Relaxed structures: CdIn2Se4

The Cd and In atoms of CdIn2Se4 were arranged in different patterns on the sites that they share. All patterns used one cell of 14 atoms with 6 of these sites, and the atoms and the lattice relaxed.

CdIn2Se4 (C2), relaxed in PBEsol (VASP):
{"group": "C2", "cell": {"a": 8.271, "b": 11.54, "c": 5.851, "beta": 134.97}, "sites": [["Cd", "2a", 0, 0, 0], ["In", "2a", 0, 0.5001, 0], ["In", "2b", 0, 0.25, 0.5], ["Se", "4c", 0.2217, 0.6389, 0.4931], ["Se", "4c", 0.2289, 0.8611, 0.9508]]}

CdIn2Se4 (Fmm2), relaxed in PBEsol (VASP):
{"group": "Fmm2", "cell": {"a": 8.163, "b": 8.166, "c": 11.766}, "sites": [["Cd", "4a", 0, 0, 0.7534], ["In", "8b", 0.25, 0.25, 0.0035], ["Se", "8c", 0, 0.2198, 0.367], ["Se", "8d", 0.2196, 0, 0.1399]]}

CdIn2Se4 (Ama2), relaxed in PBEsol (VASP):
{"group": "Ama2", "cell": {"a": 8.276, "b": 8.259, "c": 11.605}, "sites": [["Cd", "4a", 0, 0, 0.0113], ["In", "4a", 0, 0, 0.4959], ["In", "4b", 0.25, 0.2632, 0.7527], ["Se", "4b", 0.25, 0.0335, 0.1458], ["Se", "4b", 0.25, 0.4829, 0.1378], ["Se", "8c", 0.0231, 0.2531, 0.3653]]}

CdIn2Se4 (Aem2), relaxed in PBEsol (VASP):
{"group": "Aem2", "cell": {"a": 8.276, "b": 8.255, "c": 11.562}, "sites": [["Cd", "4a", 0, 0, 0.4987], ["In", "4b", 0.5, 0, 0.0085], ["In", "4c", 0.2437, 0.25, 0.7535], ["Se", "4c", 0.0275, 0.25, 0.3606], ["Se", "4c", 0.4772, 0.25, 0.3678], ["Se", "8d", 0.2511, 0.0255, 0.1425]]}
